Relaxed structures: SnSb2Te4

In a sheet of strained SnSb2Te4, one Sn atom in 4 was replaced by Al, Tl or Bi. All runs used one cell of 28 atoms, in which the atoms relaxed at a fixed lattice.

A sheet of SnSb2Te4, under +1% of biaxial strain in its plane, relaxed in PBEsol (GPAW):
28
Lattice="8.6437 0 0 -4.3219 7.4857 0 0 0 24.1057" pbc="T T F"
Te 0 0 6.611
Te 4.322 0 6.611
Te -2.161 3.743 6.611
Te 2.161 3.743 6.611
Sb 2.161 1.248 8.245
Sb 6.483 1.248 8.245
Sb 0 4.99 8.245
Sb 4.322 4.99 8.245
Te 0 2.495 10.189
Te 4.322 2.495 10.189
Te -2.161 6.238 10.189
Te 2.161 6.238 10.189
Sn 0 0 12.053
Sn 4.322 0 12.053
Sn -2.161 3.743 12.053
Sn 2.161 3.743 12.053
Te 2.161 1.248 13.916
Te 6.483 1.248 13.916
Te 0 4.99 13.916
Te 4.322 4.99 13.916
Sb 0 2.495 15.861
Sb 4.322 2.495 15.861
Sb -2.161 6.238 15.861
Sb 2.161 6.238 15.861
Te 0 0 17.494
Te 4.322 0 17.494
Te -2.161 3.743 17.494
Te 2.161 3.743 17.494

Al substituting for Sn in a sheet of SnSb2Te4, under +1% of biaxial strain in its plane, 1 in 4, spin-polarized, relaxed in PBEsol (GPAW):
28
Lattice="8.6437 0 0 -4.3219 7.4857 0 0 0 24.1057" pbc="T T F"
Te 0 0 6.642
Te -2.126 3.763 6.715
Te 2.126 3.763 6.715
Te 0 7.445 6.715
Sb 2.141 1.236 8.316
Sb 6.502 1.236 8.316
Sb 4.322 5.013 8.316
Sb 0 4.99 8.365
Te 4.322 2.495 10.204
Te 0 2.359 10.324
Te -2.279 6.306 10.324
Te 2.279 6.306 10.324
Al 0 0 12.053
Sn 4.322 0 12.053
Sn -2.161 3.743 12.053
Sn 2.161 3.743 12.053
Te 2.043 1.18 13.782
Te 6.601 1.18 13.782
Te 4.322 5.127 13.782
Te 0 4.99 13.902
Sb 4.322 2.495 15.741
Sb 0 2.473 15.79
Sb -2.181 6.249 15.79
Sb 2.181 6.249 15.79
Te 4.322 0.04 17.391
Te 2.196 3.723 17.391
Te 6.448 3.723 17.391
Te 0 0 17.463

Tl substituting for Sn in a sheet of SnSb2Te4, under +1% of biaxial strain in its plane, 1 in 4, relaxed in PBEsol (GPAW):
28
Lattice="8.6437 0 0 -4.3219 7.4857 0 0 0 24.1057" pbc="T T F"
Te 0 0 6.617
Te 4.322 0.028 6.614
Te 2.185 3.729 6.614
Te 6.459 3.729 6.614
Sb 2.165 1.25 8.253
Sb 6.479 1.25 8.253
Sb 0 4.99 8.264
Sb 4.322 4.986 8.253
Te 0 2.546 10.171
Te 4.322 2.495 10.198
Te -2.117 6.213 10.171
Te 2.117 6.213 10.171
Tl 0 0 12.053
Sn 4.322 0 12.053
Sn -2.161 3.743 12.053
Sn 2.161 3.743 12.053
Te 2.205 1.273 13.935
Te 6.439 1.273 13.935
Te 4.322 4.94 13.935
Te 0 4.99 13.908
Sb 4.322 2.495 15.842
Sb 0 2.5 15.852
Sb -2.157 6.236 15.852
Sb 2.157 6.236 15.852
Te 0 0 17.489
Te -2.137 3.757 17.491
Te 2.137 3.757 17.491
Te 0 7.458 17.491

Bi substituting for Sn in a sheet of SnSb2Te4, under +1% of biaxial strain in its plane, 1 in 4, spin-polarized, relaxed in PBEsol (GPAW):
28
Lattice="8.6437 0 0 -4.3219 7.4857 0 0 0 24.1057" pbc="T T F"
Te 0 0 6.628
Te 4.322 0.052 6.598
Te 2.206 3.717 6.598
Te 6.438 3.717 6.598
Sb 0 4.99 8.125
Sb 2.161 1.248 8.251
Sb 6.482 1.248 8.251
Sb 4.322 4.99 8.251
Te 0 2.525 10.18
Te 4.322 2.495 10.192
Te -2.135 6.223 10.18
Te 2.135 6.223 10.18
Bi 0 0 12.053
Sn 4.322 0 12.053
Sn -2.161 3.743 12.053
Sn 2.161 3.743 12.053
Te 2.186 1.262 13.926
Te 6.457 1.262 13.926
Te 0 4.99 13.914
Te 4.322 4.961 13.926
Sb 0 2.496 15.855
Sb -2.16 6.238 15.855
Sb 2.16 6.238 15.855
Sb 4.322 2.495 15.981
Te 0 0 17.478
Te -2.116 3.769 17.507
Te 2.116 3.769 17.507
Te 0 7.434 17.507
